NbMoCu2Al4 (C222)

NbMoCu2Al4 was built from NbMoCu2Al4 (P-4m2; itself made from NbMoAl6 by substitution) by rearranging the Nb and Mo atoms into a pattern of space group C222.

How was it computed?
r2SCAN: meta-GGA DFT (our DFT code), gave the structure
HSE06: hybrid DFT (our DFT code), at the r2SCAN geometry
PBEsol: plane-wave DFT (our DFT code), relaxed for itself

Computing times, on virtual CPUs of a shared AMD EPYC server
Method | k-points | One run
r2SCAN (our DFT code) | 6×6×4 | 3.3 min on 2 CPUs
r2SCAN (VASP) | 6×6×4 | not given
PBEsol (our DFT code) | 6×6×4 | 3.2 min on 1 CPU
v2-sregTM (VASP) | 6×6×4 | not given
r2SCAN+SOC (our DFT code) | 6×6×4 | 3.1 min on 8 CPUs
HSE06 (our DFT code) | 6×6×4 | 2.2 min on 16 CPUs
One run is the wall time to compute the 24-atom cell from scratch, at fixed geometry with those k-points, plus any analysis of its bands, orbitals and charges, which differs between methods.

HSE06 tends to make a metal's bands too wide and its moments too large, so a GGA is often nearer to measurement. The density of states is a broadened average over interpolated bands, and can be 20% or more from the value at the Fermi level itself. The k-mesh alone can make changes of about 3% in the density of states, so its trend here is hardly resolved.

Where are the atoms?
data_NbMoCu2Al4
_symmetry_space_group_name_H-M 'C222'
_symmetry_Int_Tables_number 21
_cell_length_a 5.192
_cell_length_b 15.549
_cell_length_c 8.672
_cell_angle_alpha 90
_cell_angle_beta 90
_cell_angle_gamma 90
loop_
_atom_site_label
_atom_site_fract_x
_atom_site_fract_y
_atom_site_fract_z
Al1 0 0.1691 0
Al2 0 0.5 0
Al3 0 0.336 0.5
Al4 0 0 0.5
Al5 0.2632 0.0832 0.25
Al6 0.25 0.75 0.2457
Cu1 0.25 0.25 0.2449
Cu2 0.2394 0.0833 0.7494
Nb1 0 0.1684 0.5
Mo1 0 0.5 0.5
Mo2 0 0.3348 0
Nb2 0 0 0

What is known of its stability?
At 0 K, the machine-learned potential MACE-MPA-0 finds no imaginary vibration in a supercell of 48 atoms.

What does the calculation predict?
Formation energy (eV/atom): r2SCAN gives −0.185, PBEsol gives −0.164
Volume per atom (Å³): r2SCAN gives 14.59, PBEsol gives 14.43
Density of states within 0.4 eV of E_F (states/eV per atom): r2SCAN gives 0.58, HSE06 gives 0.42, PBEsol gives 0.63

It has no band gap in r2SCAN. It has none in HSE06 either.